Relaxed structures: LuTaO4

In LuTaO4, one O atom in 16 (4-fold site) was replaced by P, S or Se. All runs used one cell of 24 atoms, in which the atoms and the lattice relaxed.

LuTaO4 (P2/c), relaxed in HSE06:
{"group": "P2/c", "cell": {"a": 5.021, "b": 5.682, "c": 5.224, "beta": 93.91}, "sites": [["Lu", "2e", 0, 0.2024, 0.75], ["O", "4g", 0.2433, 0.1095, 0.1044], ["O", "4g", 0.2844, 0.4095, 0.539], ["Ta", "2f", 0.5, 0.3192, 0.25]]}

LuTaO4 (P2/c), relaxed in r2SCAN+D3(BJ)-ATM:
{"group": "P2/c", "cell": {"a": 5.048, "b": 5.391, "c": 5.228, "beta": 96.1}, "sites": [["Lu", "2e", 0, 0.233, 0.75], ["O", "4g", 0.2482, 0.08, 0.0939], ["O", "4g", 0.2652, 0.4354, 0.4948], ["Ta", "2f", 0.5, 0.3014, 0.25]]}

P substituting for O (4-fold site) in LuTaO4 (P2/c), 1 in 16, spin-polarized, relaxed in HSE06:
24
Lattice="4.6099 0.4624 5.466 -4.7311 5.673 0.1327 -5.3385 -6.2414 -0.3004" pbc="T T T"
O -3.664 -2.593 0.049
O -8.989 0.193 0.218
O -3.356 3.527 0.445
O -3.823 0.546 0.572
Ta -7.711 1.317 0.876
Ta -2.663 1.803 1.305
Lu -0.23 -1.078 1.35
Lu -5.054 -1.387 1.454
O -6.41 0.456 1.973
O -1.376 0.68 2.145
O -1.374 3.619 2.545
O -1.522 -2.257 2.745
P -4.078 -3.626 2.814
O -3.651 2.335 2.879
O -4.022 -0.596 3.24
O 0.93 -0.59 3.171
Lu -5.388 1.274 3.72
Ta -2.822 -1.774 4.107
Lu -0.404 0.874 4.103
Ta -2.455 3.994 4.069
O 3.329 -0.472 4.849
O -2.113 -3.546 4.988
O -1.754 2.322 5.014
O -1.649 -0.62 5.079

P substituting for O (4-fold site) in LuTaO4 (P2/c), 1 in 16, spin-polarized, relaxed in PBEsol:
24
Lattice="4.5671 0.4205 5.4395 -4.7232 5.6461 0.1213 -5.2538 -6.1482 -0.2888" pbc="T T T"
O -3.591 -2.501 0.039
O -8.929 0.236 0.222
O -3.374 3.513 0.438
O -3.791 0.54 0.574
Ta -2.919 -4.285 0.757
Lu -0.25 -1.079 1.337
Ta -2.639 1.809 1.337
Lu -4.969 -1.351 1.443
O -6.358 0.445 1.951
O -1.37 0.649 2.161
O -1.379 3.533 2.488
O -1.522 -2.282 2.702
P -4.05 -3.55 2.784
O -3.65 2.333 2.909
O 0.928 -0.581 3.124
O -3.985 -0.541 3.23
Lu -5.39 1.245 3.717
Ta -2.454 3.981 4.03
Ta -2.807 -1.747 4.092
Lu -0.392 0.86 4.101
O 3.348 -0.417 4.772
O -2.067 -3.504 4.994
O -1.705 2.335 5.004
O -1.606 -0.623 5.06

P substituting for O (4-fold site) in LuTaO4 (P2/c), 1 in 16, spin-polarized, relaxed in r2SCAN:
24
Lattice="4.5967 0.4342 5.4601 -4.7405 5.6607 0.1237 -5.2938 -6.1813 -0.298" pbc="T T T"
O -3.629 -2.537 0.04
O -8.964 0.219 0.216
O -3.382 3.514 0.438
O -3.815 0.536 0.567
Ta -7.679 1.345 0.87
Lu -0.236 -1.076 1.342
Ta -2.663 1.802 1.325
Lu -5.014 -1.362 1.439
O -6.389 0.458 1.96
O -1.379 0.662 2.156
O -1.392 3.586 2.513
O -1.512 -2.262 2.726
P -4.057 -3.589 2.795
O -3.657 2.324 2.902
O 0.932 -0.585 3.15
O -4.006 -0.568 3.232
Lu -5.4 1.25 3.73
Ta -2.812 -1.759 4.098
Lu -0.403 0.869 4.103
Ta -2.457 4.002 4.051
O 3.353 -0.42 4.806
O -2.078 -3.516 5.005
O -1.718 2.345 5.017
O -1.633 -0.612 5.075

S substituting for O (4-fold site) in LuTaO4 (P2/c), 1 in 16, relaxed in HSE06:
24
Lattice="4.5997 0.1371 5.3532 -4.9304 5.7479 -0.0211 -5.1739 -5.9731 -0.0963" pbc="T T T"
O -3.558 -2.36 0.145
O -3.521 3.509 0.279
O -8.804 0.547 0.362
O -3.858 0.634 0.57
Ta -2.631 -4.023 1.094
Lu -0.216 -1.135 1.311
Ta -2.646 1.867 1.311
Lu -5.086 -1.315 1.438
O -6.368 0.572 1.967
O -1.43 0.633 2.086
O -1.699 3.554 2.308
O -1.702 -2.418 2.436
S -4.257 -3.496 2.756
O -3.775 2.315 2.873
O 0.883 -0.674 3.166
O -4.008 -0.631 3.252
Lu -5.366 1.125 3.857
Ta -2.73 3.959 3.901
Ta -2.866 -1.915 4.042
Lu -0.482 0.815 4.108
O 3.43 -0.584 4.697
O -1.587 -0.825 4.898
O -2.003 -3.571 5.019
O -1.775 2.36 4.953

S substituting for O (4-fold site) in LuTaO4 (P2/c), 1 in 16, relaxed in PBEsol:
24
Lattice="4.5813 0.124 5.3296 -4.9215 5.7198 -0.0251 -5.1385 -5.9214 -0.0952" pbc="T T T"
O -3.554 -2.342 0.136
O -3.528 3.484 0.267
O -8.784 0.53 0.365
O -3.852 0.608 0.564
Ta -2.607 -4 1.093
Lu -0.202 -1.126 1.301
Ta -2.638 1.852 1.306
Lu -5.048 -1.292 1.432
O -6.337 0.564 1.97
O -1.423 0.615 2.087
O -1.691 3.538 2.282
O -1.679 -2.404 2.416
S -4.245 -3.463 2.731
O -3.774 2.313 2.86
O 0.884 -0.647 3.142
O -3.986 -0.595 3.232
Lu -5.346 1.134 3.845
Ta -2.723 3.951 3.88
Ta -2.851 -1.896 4.014
Lu -0.484 0.81 4.093
O 3.433 -0.561 4.682
O -1.573 -0.811 4.892
O -1.756 2.357 4.927
O -1.981 -3.55 4.996

S substituting for O (4-fold site) in LuTaO4 (P2/c), 1 in 16, relaxed in r2SCAN:
24
Lattice="4.5965 0.1364 5.3499 -4.9272 5.734 -0.0214 -5.1622 -5.9514 -0.103" pbc="T T T"
O -3.564 -2.355 0.134
O -3.527 3.499 0.273
O -8.801 0.528 0.353
O -3.856 0.616 0.561
Ta -2.627 -4.023 1.086
Lu -0.207 -1.133 1.307
Ta -2.645 1.854 1.31
Lu -5.071 -1.305 1.431
O -6.36 0.562 1.97
O -1.431 0.62 2.093
O -1.694 3.553 2.301
O -1.679 -2.41 2.435
S -4.246 -3.483 2.748
O -3.777 2.314 2.867
O 0.886 -0.657 3.155
O -3.997 -0.609 3.237
Lu -5.363 1.136 3.849
Ta -2.722 3.964 3.896
Ta -2.856 -1.897 4.029
Lu -0.481 0.816 4.102
O 3.434 -0.562 4.699
O -1.585 -0.806 4.904
O -1.76 2.361 4.95
O -1.984 -3.555 5.018

Se substituting for O (4-fold site) in LuTaO4 (P2/c), 1 in 16, relaxed in HSE06:
24
Lattice="4.6442 0.4414 5.4576 -4.7971 5.6562 0.1358 -5.3635 -6.185 -0.2918" pbc="T T T"
O -3.633 -2.544 0.08
O -9.019 0.217 0.226
O -3.431 3.488 0.412
O -3.839 0.566 0.571
Ta -7.729 1.335 0.86
Lu -0.231 -1.072 1.34
Ta -2.692 1.821 1.346
Lu -5.128 -1.4 1.483
O -6.426 0.473 1.944
O -1.396 0.675 2.162
O -1.545 3.649 2.49
O -1.527 -2.243 2.745
Se -4.14 -3.606 2.78
O -3.727 2.313 2.908
O 0.906 -0.579 3.171
O -4.052 -0.626 3.251
Lu -5.474 1.252 3.751
Ta -2.815 -1.779 4.121
Lu -0.422 0.848 4.131
Ta -2.521 4.013 4.06
O 3.382 -0.436 4.796
O -1.78 2.324 4.977
O -2.074 -3.478 5.062
O -1.679 -0.605 5.088

Se substituting for O (4-fold site) in LuTaO4 (P2/c), 1 in 16, relaxed in PBEsol:
24
Lattice="4.6249 0.4085 5.428 -4.7918 5.6232 0.1161 -5.3138 -6.111 -0.2822" pbc="T T T"
O -3.603 -2.489 0.078
O -8.986 0.227 0.218
O -3.446 3.46 0.389
O -3.834 0.546 0.566
Ta -7.678 1.346 0.844
Lu -0.234 -1.067 1.318
Ta -2.681 1.814 1.35
Lu -5.08 -1.372 1.463
O -6.394 0.464 1.937
O -1.388 0.653 2.156
O -1.548 3.596 2.434
O -1.503 -2.247 2.707
Se -4.121 -3.568 2.757
O -3.71 2.299 2.923
O 0.907 -0.57 3.131
O -4.028 -0.594 3.223
Lu -5.458 1.229 3.736
Ta -2.516 3.994 4.015
Ta -2.796 -1.767 4.084
Lu -0.419 0.825 4.112
O 3.397 -0.395 4.747
O -2.038 -3.453 5.042
O -1.731 2.332 4.954
O -1.672 -0.592 5.075

Se substituting for O (4-fold site) in LuTaO4 (P2/c), 1 in 16, relaxed in r2SCAN:
24
Lattice="4.6359 0.421 5.4509 -4.8001 5.6444 0.1252 -5.3324 -6.1424 -0.29" pbc="T T T"
O -3.616 -2.508 0.074
O -8.996 0.226 0.223
O -3.449 3.471 0.401
O -3.839 0.545 0.564
Ta -7.701 1.351 0.853
Lu -0.229 -1.071 1.332
Ta -2.695 1.811 1.35
Lu -5.097 -1.377 1.465
O -6.405 0.476 1.939
O -1.397 0.661 2.163
O -1.552 3.637 2.465
O -1.513 -2.242 2.725
Se -4.13 -3.585 2.766
O -3.723 2.301 2.918
O -4.038 -0.605 3.239
O 0.907 -0.575 3.156
Lu -5.469 1.231 3.757
Ta -2.516 4.019 4.043
Ta -2.803 -1.772 4.105
Lu -0.424 0.839 4.124
O 3.398 -0.396 4.775
O -1.747 2.34 4.974
O -2.047 -3.463 5.063
O -1.677 -0.595 5.085

Se substituting for O (4-fold site) in LuTaO4 (P2/c), 1 in 16, relaxed in r2SCAN+D3(BJ)-ATM:
24
Lattice="4.6258 0.4068 5.439 -4.7993 5.6295 0.1198 -5.3129 -6.1101 -0.2826" pbc="T T T"
O -3.606 -2.493 0.07
O -8.981 0.23 0.224
O -3.456 3.456 0.392
O -3.832 0.54 0.566
Ta -7.681 1.352 0.849
Lu -0.232 -1.071 1.323
Ta -2.689 1.809 1.353
Lu -5.081 -1.366 1.459
O -6.395 0.475 1.939
O -1.398 0.653 2.162
O -1.556 3.613 2.449
O -1.507 -2.239 2.723
Se -4.117 -3.57 2.757
O -3.717 2.295 2.923
O 0.908 -0.573 3.142
O -4.029 -0.596 3.232
Lu -5.468 1.227 3.756
Ta -2.52 4.006 4.026
Ta -2.8 -1.765 4.098
Lu -0.423 0.834 4.118
O 3.394 -0.387 4.756
O -1.732 2.343 4.971
O -2.035 -3.446 5.065
O -1.682 -0.585 5.082
